Relaxed structures: TiSn2S3Se3

In a sheet of TiSn2S3Se3, every Ti atom was replaced by Ge, Zr or Hf. Each began in the structure of TiSn2S3Se3, and the atoms and the in-plane lattice relaxed within its symmetry.

A sheet of TiSn2S3Se3, relaxed in MS2 (GPAW):
9
Lattice="6.3917 0 0 -3.1958 5.5354 0 0 0 15.9733" pbc="T T F"
Se 0.979 1.995 6.517
Se -1.958 3.69 6.517
Se 0.979 5.386 6.517
Sn 0 0 7.952
Sn 3.196 1.845 7.952
Ti 0 3.69 8.346
S -1.065 1.846 9.46
S 2.129 3.69 9.46
S -1.065 5.534 9.46

A sheet of GeSn2S3Se3, relaxed in r2SCAN (VASP):
9
Lattice="6.3671 0 0 -3.1836 5.5141 0 0 0 15.9284" pbc="T T F"
Se 1.016 1.916 6.485
Se -2.032 3.676 6.485
Se 1.016 5.436 6.485
Ge 0 3.676 8.027
Sn 0 0 8.061
Sn 3.184 1.838 8.061
S -1.003 1.939 9.461
S 2.006 3.676 9.461
S -1.003 5.413 9.461

A sheet of GeSn2S3Se3, relaxed in PBEsol (Quantum ESPRESSO):
9
Lattice="6.3133 0 0 -3.1566 5.4675 0 0 0 15.9284" pbc="T T F"
Se 1.005 1.904 6.472
Se -2.01 3.645 6.472
Se 1.005 5.386 6.472
Ge 0 3.645 8.03
Sn 0 0 8.06
Sn 3.157 1.822 8.06
S -0.991 1.928 9.474
S 1.983 3.645 9.474
S -0.991 5.362 9.474

A sheet of GeSn2S3Se3, relaxed in PBE (GPAW):
9
Lattice="6.4126 0 0 -3.2063 5.5535 0 0 0 15.9284" pbc="T T F"
Se 1.023 1.931 6.467
Se -2.045 3.702 6.467
Se 1.023 5.474 6.467
Ge 0 3.702 8.028
Sn 0 0 8.062
Sn 3.206 1.851 8.062
S -1.01 1.952 9.479
S 2.021 3.702 9.479
S -1.01 5.452 9.479

A sheet of GeSn2S3Se3, relaxed in MS2 (GPAW):
9
Lattice="6.3348 0 0 -3.1674 5.4861 0 0 0 15.9284" pbc="T T F"
Se 1.009 1.91 6.491
Se -2.018 3.657 6.491
Se 1.009 5.405 6.491
Ge 0 3.657 8.021
Sn 0 0 8.06
Sn 3.167 1.829 8.06
S -0.998 1.929 9.458
S 1.996 3.657 9.458
S -0.998 5.386 9.458

A sheet of ZrSn2S3Se3, relaxed in r2SCAN (VASP):
9
Lattice="6.533 0 0 -3.2665 5.6577 0 0 0 15.9874" pbc="T T F"
Se 1.033 1.983 6.497
Se -2.065 3.772 6.497
Se 1.033 5.561 6.497
Sn 0 0 7.942
Sn 3.267 1.886 7.942
Zr 0 3.772 8.416
S 2.125 0.092 9.49
S 5.391 1.794 9.49
S 2.284 3.772 9.49

A sheet of ZrSn2S3Se3, relaxed in PBEsol (Quantum ESPRESSO):
9
Lattice="6.4681 0 0 -3.2341 5.6016 0 0 0 15.9874" pbc="T T F"
Se 0.991 2.017 6.492
Se -1.983 3.734 6.492
Se 0.991 5.452 6.492
Sn 0 0 7.914
Sn 3.234 1.867 7.914
Zr 0 3.734 8.479
S 2.094 0.107 9.492
S 5.328 1.76 9.492
S 2.28 3.734 9.492

A sheet of ZrSn2S3Se3, relaxed in PBE (GPAW):
9
Lattice="6.5673 0 0 -3.2837 5.6875 0 0 0 15.9874" pbc="T T F"
Se 1.018 2.028 6.486
Se -2.037 3.792 6.486
Se 1.018 5.556 6.486
Sn 0 0 7.923
Sn 3.284 1.896 7.923
Zr 0 3.792 8.466
S 2.137 0.091 9.497
S 5.42 1.805 9.497
S 2.294 3.792 9.497

A sheet of HfSn2S3Se3, relaxed in r2SCAN (VASP):
9
Lattice="6.5023 0 0 -3.2512 5.6312 0 0 0 15.9843" pbc="T T F"
Se 1.033 1.964 6.495
Se -2.067 3.754 6.495
Se 1.033 5.544 6.495
Sn 0 0 7.969
Sn 3.251 1.877 7.969
Hf 0 3.754 8.338
S 2.137 0.052 9.494
S 5.389 1.825 9.494
S 2.227 3.754 9.494

A sheet of HfSn2S3Se3, relaxed in PBEsol (Quantum ESPRESSO):
9
Lattice="6.4526 0 0 -3.2263 5.5881 0 0 0 15.9843" pbc="T T F"
Se 1.004 1.986 6.485
Se -2.008 3.725 6.485
Se 1.004 5.464 6.485
Sn 0 0 7.946
Sn 3.226 1.863 7.946
Hf 0 3.725 8.393
S 2.108 0.074 9.502
S 5.334 1.788 9.502
S 2.237 3.725 9.502

A sheet of HfSn2S3Se3, relaxed in PBE (GPAW):
9
Lattice="6.5483 0 0 -3.2742 5.671 0 0 0 15.9843" pbc="T T F"
Se 1.026 2.004 6.48
Se -2.052 3.781 6.48
Se 1.026 5.558 6.48
Sn 0 0 7.951
Sn 3.274 1.89 7.951
Hf 0 3.781 8.385
S 2.148 0.061 9.505
S 5.422 1.829 9.505
S 2.253 3.781 9.505

A sheet of ZrSn2S3Se3, held on the lattice of TiSn2S3Se3, relaxed in r2SCAN (VASP):
9
Lattice="6.4228 0 0 -3.2114 5.5623 0 0 0 15.9733" pbc="T T F"
Se 1.012 1.956 6.463
Se -2.024 3.708 6.463
Se 1.012 5.461 6.463
Sn 0 0 7.932
Sn 3.211 1.854 7.932
Zr 0 3.708 8.402
S 2.084 0.098 9.508
S 5.295 1.756 9.508
S 2.255 3.708 9.508

A sheet of ZrSn2S3Se3, held on the lattice of TiSn2S3Se3, relaxed in PBEsol (Quantum ESPRESSO):
9
Lattice="6.3651 0 0 -3.1825 5.5123 0 0 0 15.9733" pbc="T T F"
Se 0.973 1.989 6.458
Se -1.946 3.675 6.458
Se 0.973 5.36 6.458
Sn 0 0 7.904
Sn 3.183 1.837 7.904
Zr 0 3.675 8.465
S 2.056 0.114 9.51
S 5.239 1.724 9.51
S 2.253 3.675 9.51

A sheet of ZrSn2S3Se3, held on the lattice of TiSn2S3Se3, relaxed in PBE (GPAW):
9
Lattice="6.4617 0 0 -3.2309 5.596 0 0 0 15.9733" pbc="T T F"
Se 0.998 2.002 6.453
Se -1.996 3.731 6.453
Se 0.998 5.459 6.453
Sn 0 0 7.912
Sn 3.231 1.865 7.912
Zr 0 3.731 8.453
S 2.097 0.099 9.514
S 5.328 1.766 9.514
S 2.268 3.731 9.514
